Relaxed structures: In4SnO8

One point defect at a time was put into In4SnO8: O vacancy (next to 4 In); In vacancy (4-fold site). The perfect cell has 26 atoms. Its lattice was held, and the atoms relaxed.

In4SnO8 (C2/m), relaxed in PBEsol (Quantum ESPRESSO):
{"group": "C2/m", "cell": {"a": 12.728, "b": 3.317, "c": 10.386, "beta": 124.23}, "sites": [["In", "4i", 0.038, 0.5, 0.7317], ["In", "4i", 0.2402, 0, 0.6335], ["O", "4i", 0.0797, 0.5, 0.9546], ["O", "4i", 0.1195, 0, 0.7104], ["O", "4i", 0.1373, 0, 0.2323], ["O", "4i", 0.145, 0.5, 0.4702], ["Sn", "2a", 0, 0, 0]]}

In4SnO8 (started in C2/m), relaxed in optB88-vdW (SIESTA):
{"group": "P-1", "cell": {"a": 3.376, "b": 6.552, "c": 8.962, "alpha": 85.4, "beta": 79.14, "gamma": 75.07}, "sites": [["In", "2i", 0.2388, 0.1528, 0.3698], ["In", "2i", 0.459, 0.3415, 0.7412], ["O", "2i", 0.1258, 0.9852, 0.7631], ["O", "2i", 0.126, 0.4674, 0.2798], ["O", "2i", 0.3571, 0.8145, 0.4711], ["O", "2i", 0.4091, 0.2144, 0.9675], ["Sn", "1a", 0, 0, 0]]}

A neutral O vacancy (next to 4 In) in In4SnO8 (C2/m), 26-atom cell, relaxed in r2SCAN (VASP):
25
Lattice="0 -6.6876 0 6.6011 -1.6719 -0.0375 0.7112 1.6719 8.5007" pbc="T T T"
Sn 0.076 -6.704 0.01
O 5.475 -6.701 0.553
O 5.45 -3.324 0.553
O 0.756 -3.318 1.886
O 0.828 -0.005 1.926
In 4.487 -6.691 2.35
In 4.497 -3.333 2.368
O 3.363 -5.01 2.598
O 3.354 -1.669 2.631
In 1.291 -4.975 3.075
In 1.292 -1.687 3.125
O 5.869 -6.739 3.938
O 5.853 -3.29 3.971
O 1.494 -3.347 4.565
In 6.009 -5.032 5.415
In 5.889 -1.649 5.488
In 2.515 0.003 5.741
O 3.93 -5.109 5.815
O 3.863 -1.61 5.899
In 2.907 -3.385 6.137
O 6.621 -6.687 6.592
O 6.472 -3.346 6.631
O 1.917 -0.007 7.84
O 1.945 -3.34 7.958
Sn 0.764 -1.654 8.488

A neutral O vacancy (next to 4 In) in In4SnO8 (C2/m), 26-atom cell, relaxed in PBEsol (Quantum ESPRESSO):
25
Lattice="0 -6.6331 0 6.3633 -1.6583 -0.0808 0.6302 1.6583 8.5793" pbc="T T T"
Sn 0.073 -6.65 0.005
O 5.181 -6.644 0.392
O 5.151 -3.298 0.394
O 0.524 -3.288 1.984
O 0.594 -0.003 2.007
In 4.364 -6.638 2.266
In 4.373 -3.308 2.286
O 3.233 -4.974 2.541
O 3.217 -1.655 2.54
In 1.23 -4.939 3.128
In 1.233 -1.66 3.185
O 5.595 -6.683 3.962
O 5.575 -3.264 3.993
O 1.458 -3.318 4.578
In 5.757 -4.989 5.394
In 5.651 -1.638 5.475
O 3.745 -5.071 5.932
In 2.351 0 5.865
O 3.684 -1.601 6.014
In 2.72 -3.361 6.254
O 6.517 -6.628 6.532
O 6.37 -3.322 6.573
O 1.886 -0.007 8.001
O 1.925 -3.311 8.148
Sn 0.687 -1.639 8.573

A neutral O vacancy (next to 4 In) in In4SnO8 (C2/m), 26-atom cell, relaxed in optB88-vdW (SIESTA):
25
Lattice="0 -6.7526 0 6.3291 -1.6881 -0.1634 0.5213 1.6881 8.7866" pbc="T T T"
Sn 0.074 -3.351 0.001
Sn 0.065 -0.019 -0.002
O 5.071 -6.748 0.185
O 5.039 -3.367 0.207
O 0.31 -3.345 2.092
O 0.337 0.009 2.106
In 4.349 -6.764 2.159
In 4.333 -3.372 2.191
O 3.177 -5.077 2.506
O 3.142 -1.68 2.455
In 1.189 -5.033 3.225
In 1.193 -1.663 3.289
O 5.476 -6.799 4.003
O 5.452 -3.323 4.029
O 1.441 -3.374 4.663
In 5.667 -5.071 5.42
In 5.524 -1.668 5.504
O 3.681 -5.168 6.131
In 2.247 -0.012 6.072
O 3.605 -1.644 6.259
O 6.588 -6.754 6.539
In 2.606 -3.441 6.476
O 6.488 -3.365 6.568
O 1.861 0.003 8.305
O 1.895 -3.379 8.461

A neutral In vacancy (4-fold site) in In4SnO8 (C2/m), 26-atom cell, spin-polarized, relaxed in r2SCAN (VASP):
25
Lattice="0 -6.6876 0 6.6011 -1.6719 -0.0375 0.7112 1.6719 8.5007" pbc="T T T"
Sn 6.549 -5.032 -0.025
O 5.337 -6.676 0.521
O 5.361 -3.34 0.456
O 0.711 -0.015 1.806
O 0.702 -3.326 1.881
In 4.482 -3.337 2.312
In 4.406 -6.682 2.377
O 3.327 -1.693 2.535
O 3.326 -4.982 2.554
In 1.274 -5.034 3.066
In 1.284 -1.646 3.089
O 5.791 -6.671 3.919
O 5.795 -3.365 3.919
O 1.524 0.009 4.418
O 1.517 -3.329 4.521
In 6.038 -5.022 5.33
In 6.232 -1.661 5.336
O 3.977 -5.055 6.025
In 2.785 -3.334 6.124
O 4.176 -1.784 6.073
O 6.66 -6.657 6.546
O 6.511 -3.357 6.605
O 1.889 -3.311 7.964
O 1.941 -0.006 8.023
Sn 7.251 -6.65 8.438

A neutral In vacancy (4-fold site) in In4SnO8 (C2/m), 26-atom cell, spin-polarized, relaxed in PBEsol (Quantum ESPRESSO):
25
Lattice="0 -6.6331 0 6.3633 -1.6583 -0.0808 0.6302 1.6583 8.5793" pbc="T T T"
O 5.102 -3.287 0.331
O 5.091 -6.597 0.361
O 0.459 -3.284 1.977
O 0.435 0.034 1.957
In 4.319 -6.6 2.273
In 4.367 -3.272 2.254
O 3.198 -4.918 2.43
O 3.192 -1.638 2.438
In 1.229 -4.935 3.132
In 1.228 -1.62 3.126
O 5.542 -6.629 3.939
O 5.548 -3.281 3.952
O 1.518 0.047 4.46
O 1.447 -3.258 4.555
In 5.686 -4.973 5.332
In 5.954 -1.605 5.37
O 3.673 -5.226 5.902
In 2.66 -3.487 6.208
O 4.101 -2 6.32
O 6.522 -6.546 6.511
O 6.272 -3.333 6.588
O 1.876 -3.28 8.11
O 1.844 0.03 8.284
Sn 6.974 -6.581 8.471
Sn 0.634 -1.649 8.568

A neutral In vacancy (4-fold site) in In4SnO8 (C2/m), 26-atom cell, spin-polarized, relaxed in optB88-vdW (SIESTA):
25
Lattice="0 -6.7526 0 6.3291 -1.6881 -0.1634 0.5213 1.6881 8.7866" pbc="T T T"
Sn 0.006 -3.404 0
O 4.941 -3.428 0.031
O 4.939 -6.722 0.113
O 6.324 -1.723 1.876
O 0.155 -3.382 2.093
In 4.326 -3.353 2.121
In 4.293 -6.764 2.17
O 3.014 -1.696 2.166
O 3.117 -5.045 2.358
In 1.171 -5.074 3.24
In 1.136 -1.687 3.223
O 5.392 -6.783 4.019
O 5.355 -3.372 4.031
O 1.514 -0.015 4.49
O 1.472 -3.362 4.601
In 5.589 -5.088 5.395
In 5.951 -1.712 5.457
O 3.706 -5.018 6.436
O 6.625 -6.682 6.538
In 2.489 -3.225 6.482
O 4.004 -1.701 6.484
O 0.4 -1.803 6.711
O 1.865 -3.387 8.538
Sn 6.814 -6.735 8.576
O 1.876 0.003 8.619
